Relaxed structures: Sr2Mg2SiGe

One point defect at a time was put into Sr2Mg2SiGe: Mg vacancy; Mg-on-Ge antisite; Sr vacancy (next to 4 Ge, 4 Mg and 1 Si). The perfect cell has 24 atoms. Its lattice was held, and the atoms relaxed.

Sr2Mg2SiGe (P4mm), relaxed in r2SCAN+SOC:
{"group": "P4mm", "cell": {"a": 4.544, "c": 7.551}, "sites": [["Ge", "1a", 0, 0, 0.559], ["Mg", "2c", 0, 0.5, 0.3388], ["Si", "1b", 0.5, 0.5, 0.1229], ["Sr", "1a", 0, 0, 0.9993], ["Sr", "1b", 0.5, 0.5, 0.6802]]}

A neutral Mg vacancy in Sr2Mg2SiGe (P4mm), 24-atom cell, relaxed in r2SCAN:
{"group": "Imm2", "cell": {"a": 9.088, "b": 9.088, "c": 15.103}, "sites": [["Ge", "4d", 0, 0.25, 0.7194], ["Ge", "4d", 0, 0.2576, 0.2206], ["Mg", "2a", 0, 0, 0.8307], ["Mg", "2b", 0, 0.5, 0.3314], ["Mg", "2b", 0, 0.5, 0.8303], ["Mg", "8e", 0.2482, 0.248, 0.3307], ["Si", "4c", 0.2421, 0.5, 0.9385], ["Si", "4c", 0.2498, 0, 0.9393], ["Sr", "4c", 0.2422, 0, 0.1658], ["Sr", "4c", 0.2495, 0, 0.659], ["Sr", "4d", 0, 0.2413, 0.4941], ["Sr", "4d", 0, 0.2504, 0.0011]]}

A neutral Mg vacancy in Sr2Mg2SiGe (P4mm), 24-atom cell, relaxed in PBEsol:
{"group": "Imm2", "cell": {"a": 9.001, "b": 9.001, "c": 15.022}, "sites": [["Ge", "4d", 0, 0.2442, 0.2191], ["Ge", "4d", 0, 0.2497, 0.718], ["Mg", "2a", 0, 0, 0.3312], ["Mg", "2a", 0, 0, 0.8308], ["Mg", "2b", 0, 0.5, 0.8308], ["Mg", "8e", 0.2474, 0.253, 0.3308], ["Si", "4c", 0.2433, 0, 0.9404], ["Si", "4c", 0.2499, 0, 0.4406], ["Sr", "4c", 0.2427, 0.5, 0.1647], ["Sr", "4c", 0.2499, 0.5, 0.6589], ["Sr", "4d", 0, 0.2494, 0.0011], ["Sr", "4d", 0, 0.2587, 0.4948]]}

A neutral Mg vacancy in Sr2Mg2SiGe (P4mm), 24-atom cell, relaxed in r2SCAN+SOC:
{"group": "Imm2", "cell": {"a": 9.088, "b": 9.088, "c": 15.102}, "sites": [["Ge", "4d", 0, 0.2425, 0.2206], ["Ge", "4d", 0, 0.25, 0.7194], ["Mg", "2a", 0, 0, 0.3314], ["Mg", "2a", 0, 0, 0.8304], ["Mg", "2b", 0, 0.5, 0.8307], ["Mg", "8e", 0.2482, 0.252, 0.3307], ["Si", "4c", 0.2421, 0, 0.9386], ["Si", "4c", 0.2498, 0.5, 0.9392], ["Sr", "4c", 0.2421, 0.5, 0.1658], ["Sr", "4c", 0.2495, 0.5, 0.659], ["Sr", "4d", 0, 0.2495, 0.0011], ["Sr", "4d", 0, 0.2588, 0.4941]]}

A neutral Mg-on-Ge antisite in Sr2Mg2SiGe (P4mm), 24-atom cell, relaxed in r2SCAN:
{"group": "I4mm", "cell": {"a": 9.088, "c": 15.103}, "sites": [["Ge", "2a", 0, 0, 0.7221], ["Ge", "4b", 0, 0.5, 0.2209], ["Mg", "2a", 0, 0, 0.2119], ["Mg", "8d", 0, 0.2524, 0.8311], ["Mg", "8d", 0, 0.2541, 0.3341], ["Si", "8c", 0.2498, 0.2498, 0.9389], ["Sr", "2a", 0, 0, 0.4964], ["Sr", "2a", 0, 0, 0.9915], ["Sr", "4b", 0, 0.5, 0.0039], ["Sr", "8c", 0.243, 0.243, 0.6584]]}

A neutral Mg-on-Ge antisite in Sr2Mg2SiGe (P4mm), 24-atom cell, relaxed in PBEsol:
{"group": "I4mm", "cell": {"a": 9.001, "c": 15.022}, "sites": [["Ge", "2a", 0, 0, 0.7203], ["Ge", "4b", 0, 0.5, 0.2194], ["Mg", "2a", 0, 0, 0.2101], ["Mg", "8d", 0, 0.2524, 0.8312], ["Mg", "8d", 0, 0.2541, 0.3343], ["Si", "8c", 0.2499, 0.2499, 0.9404], ["Sr", "2a", 0, 0, 0.4972], ["Sr", "2a", 0, 0, 0.9914], ["Sr", "4b", 0, 0.5, 0.0042], ["Sr", "8c", 0.2426, 0.2426, 0.658]]}

A neutral Mg-on-Ge antisite in Sr2Mg2SiGe (P4mm), 24-atom cell, relaxed in r2SCAN+SOC:
{"group": "I4mm", "cell": {"a": 9.088, "c": 15.102}, "sites": [["Ge", "2a", 0, 0, 0.7221], ["Ge", "4b", 0, 0.5, 0.2209], ["Mg", "2a", 0, 0, 0.212], ["Mg", "8d", 0, 0.2524, 0.8311], ["Mg", "8d", 0, 0.2541, 0.3341], ["Si", "8c", 0.2498, 0.2498, 0.9389], ["Sr", "2a", 0, 0, 0.4963], ["Sr", "2a", 0, 0, 0.9916], ["Sr", "4b", 0, 0.5, 0.0039], ["Sr", "8c", 0.243, 0.243, 0.6585]]}

A neutral Sr vacancy (next to 4 Ge, 4 Mg and 1 Si) in Sr2Mg2SiGe (P4mm), 24-atom cell, relaxed in r2SCAN:
{"group": "I4mm", "cell": {"a": 9.088, "c": 15.103}, "sites": [["Ge", "8c", 0.2467, 0.2467, 0.9724], ["Mg", "8d", 0, 0.2402, 0.5758], ["Mg", "8d", 0, 0.2514, 0.0806], ["Si", "2a", 0, 0, 0.1811], ["Si", "2a", 0, 0, 0.6919], ["Si", "4b", 0, 0.5, 0.1884], ["Sr", "2a", 0, 0, 0.9117], ["Sr", "4b", 0, 0.5, 0.4107], ["Sr", "8c", 0.2435, 0.2435, 0.2535]]}

A neutral Sr vacancy (next to 4 Ge, 4 Mg and 1 Si) in Sr2Mg2SiGe (P4mm), 24-atom cell, relaxed in PBEsol:
{"group": "I4mm", "cell": {"a": 9.001, "c": 15.022}, "sites": [["Ge", "8c", 0.2471, 0.2471, 0.9705], ["Mg", "8d", 0, 0.2412, 0.5764], ["Mg", "8d", 0, 0.2511, 0.0807], ["Si", "2a", 0, 0, 0.1836], ["Si", "2a", 0, 0, 0.6935], ["Si", "4b", 0, 0.5, 0.1899], ["Sr", "2a", 0, 0, 0.911], ["Sr", "4b", 0, 0.5, 0.4102], ["Sr", "8c", 0.2435, 0.2435, 0.2534]]}

A neutral Sr vacancy (next to 4 Ge, 4 Mg and 1 Si) in Sr2Mg2SiGe (P4mm), 24-atom cell, relaxed in r2SCAN+SOC:
{"group": "I4mm", "cell": {"a": 9.088, "c": 15.102}, "sites": [["Ge", "8c", 0.2467, 0.2467, 0.9724], ["Mg", "8d", 0, 0.2402, 0.5758], ["Mg", "8d", 0, 0.2513, 0.0806], ["Si", "2a", 0, 0, 0.1812], ["Si", "2a", 0, 0, 0.6918], ["Si", "4b", 0, 0.5, 0.1884], ["Sr", "2a", 0, 0, 0.9117], ["Sr", "4b", 0, 0.5, 0.4107], ["Sr", "8c", 0.2434, 0.2434, 0.2535]]}
